Relaxed structures: Rb2S

The crystal structure of Rb2S was changed from Fm-3m to P63/mmc or Pnma. The composition was held, and the atoms and the lattice relaxed within each structure's symmetry.

Rb2S (Fm-3m), relaxed in RPBE (Quantum ESPRESSO):
{"group": "Fm-3m", "cell": {"a": 8.012}, "sites": [["Rb", "8c", 0.25, 0.25, 0.25], ["S", "4a", 0, 0, 0]]}

Rb2S (Pnma), relaxed in RPBE (Quantum ESPRESSO):
{"group": "Pnma", "cell": {"a": 8.67, "b": 5.333, "c": 10.284}, "sites": [["Rb", "4c", 0.0116, 0.25, 0.8383], ["Rb", "4c", 0.1423, 0.25, 0.4199], ["S", "4c", 0.2476, 0.25, 0.1024]]}
